Relaxed structures: Sn2SiC

Hydrostatic pressure was applied to Sn2SiC. The atoms and the lattice relaxed at each pressure.

Sn2SiC (R3m), unstable to distortion according to a learned potential, relaxed in rVV10 (VASP):
{"group": "R3m", "cell": {"a": 3.687, "c": 21.803}, "sites": [["C", "3a", 0, 0, 0.8848], ["Si", "3a", 0, 0, 0.8015], ["Sn", "3a", 0, 0, 0.0537], ["Sn", "3a", 0, 0, 0.26]]}

Sn2SiC (R3m), at 2 GPa, relaxed in r2SCAN+rVV10 (VASP):
{"group": "R3m", "cell": {"a": 3.594, "c": 20.74}, "sites": [["C", "3a", 0, 0, 0.8863], ["Si", "3a", 0, 0, 0.799], ["Sn", "3a", 0, 0, 0.0527], ["Sn", "3a", 0, 0, 0.262]]}

Sn2SiC (R3m), at 2 GPa, relaxed in rev-vdW-DF2 (Quantum ESPRESSO):
{"group": "R3m", "cell": {"a": 3.586, "c": 21.27}, "sites": [["C", "3a", 0, 0, 0.1138], ["Si", "3a", 0, 0, 0.1991], ["Sn", "3a", 0, 0, 0.7384], ["Sn", "3a", 0, 0, 0.9487]]}

Sn2SiC (R3m), at 2 GPa, relaxed in rVV10 (VASP):
{"group": "R3m", "cell": {"a": 3.646, "c": 21.499}, "sites": [["C", "3a", 0, 0, 0.1147], ["Si", "3a", 0, 0, 0.199], ["Sn", "3a", 0, 0, 0.739], ["Sn", "3a", 0, 0, 0.9473]]}

Sn2SiC (R3m), at 2 GPa, relaxed in LDA (CP2K):
{"group": "R3m", "cell": {"a": 3.53, "c": 20.63}, "sites": [["C", "3a", 0, 0, 0.1132], ["Si", "3a", 0, 0, 0.2005], ["Sn", "3a", 0, 0, 0.7384], ["Sn", "3a", 0, 0, 0.9478]]}

Sn2SiC (R3m), at 4 GPa, relaxed in r2SCAN+rVV10 (VASP):
{"group": "R3m", "cell": {"a": 3.564, "c": 20.593}, "sites": [["C", "3a", 0, 0, 0.8865], ["Si", "3a", 0, 0, 0.7989], ["Sn", "3a", 0, 0, 0.0521], ["Sn", "3a", 0, 0, 0.2626]]}

Sn2SiC (R3m), at 4 GPa, relaxed in rev-vdW-DF2 (Quantum ESPRESSO):
{"group": "R3m", "cell": {"a": 3.554, "c": 21.092}, "sites": [["C", "3a", 0, 0, 0.8865], ["Si", "3a", 0, 0, 0.8007], ["Sn", "3a", 0, 0, 0.0507], ["Sn", "3a", 0, 0, 0.2622]]}

Sn2SiC (R3m), at 4 GPa, relaxed in rVV10 (VASP):
{"group": "R3m", "cell": {"a": 3.611, "c": 21.276}, "sites": [["C", "3a", 0, 0, 0.8857], ["Si", "3a", 0, 0, 0.8007], ["Sn", "3a", 0, 0, 0.0519], ["Sn", "3a", 0, 0, 0.2617]]}

Sn2SiC (R3m), at 4 GPa, relaxed in LDA (CP2K):
{"group": "R3m", "cell": {"a": 3.502, "c": 20.486}, "sites": [["C", "3a", 0, 0, 0.887], ["Si", "3a", 0, 0, 0.7993], ["Sn", "3a", 0, 0, 0.0516], ["Sn", "3a", 0, 0, 0.2621]]}

Sn2SiC (R3m), at 6 GPa, relaxed in r2SCAN+rVV10 (VASP):
{"group": "R3m", "cell": {"a": 3.537, "c": 20.477}, "sites": [["C", "3a", 0, 0, 0.8866], ["Si", "3a", 0, 0, 0.7988], ["Sn", "3a", 0, 0, 0.0516], ["Sn", "3a", 0, 0, 0.263]]}

Sn2SiC (R3m), at 6 GPa, relaxed in rev-vdW-DF2 (Quantum ESPRESSO):
{"group": "R3m", "cell": {"a": 3.526, "c": 20.947}, "sites": [["C", "3a", 0, 0, 0.1134], ["Si", "3a", 0, 0, 0.1995], ["Sn", "3a", 0, 0, 0.7373], ["Sn", "3a", 0, 0, 0.9498]]}

Sn2SiC (R3m), at 6 GPa, relaxed in rVV10 (VASP):
{"group": "R3m", "cell": {"a": 3.579, "c": 21.103}, "sites": [["C", "3a", 0, 0, 0.886], ["Si", "3a", 0, 0, 0.8005], ["Sn", "3a", 0, 0, 0.0513], ["Sn", "3a", 0, 0, 0.2622]]}

Sn2SiC (R3m), at 6 GPa, relaxed in LDA (CP2K):
{"group": "R3m", "cell": {"a": 3.478, "c": 20.358}, "sites": [["C", "3a", 0, 0, 0.8872], ["Si", "3a", 0, 0, 0.7992], ["Sn", "3a", 0, 0, 0.0512], ["Sn", "3a", 0, 0, 0.2625]]}
